Relaxed structures: TaNO

Films of TaNO with (001) faces were cut to different thicknesses. Each has the bulk's composition, and bare surfaces. The in-plane lattice was held at the bulk's, and all atoms relaxed.

The (001) surface of TaNO (P21/c), 5.2 Å film, relaxed in PBE (Quantum ESPRESSO):
12
Lattice="4.9978 0 0 0 5.0569 0 0 0 17.9376" pbc="T T F"
N 2.999 4.147 6.703
O 0.546 1.645 6.79
Ta 1.779 0.387 7.55
Ta 4.16 2.972 7.646
N 3.149 1.463 8.375
O 0.693 4.037 8.362
O 1.065 1.02 9.576
N 3.607 3.594 9.563
Ta 2.596 2.085 10.291
Ta 4.977 4.67 10.388
O 1.213 3.411 11.147
N 3.757 0.91 11.235
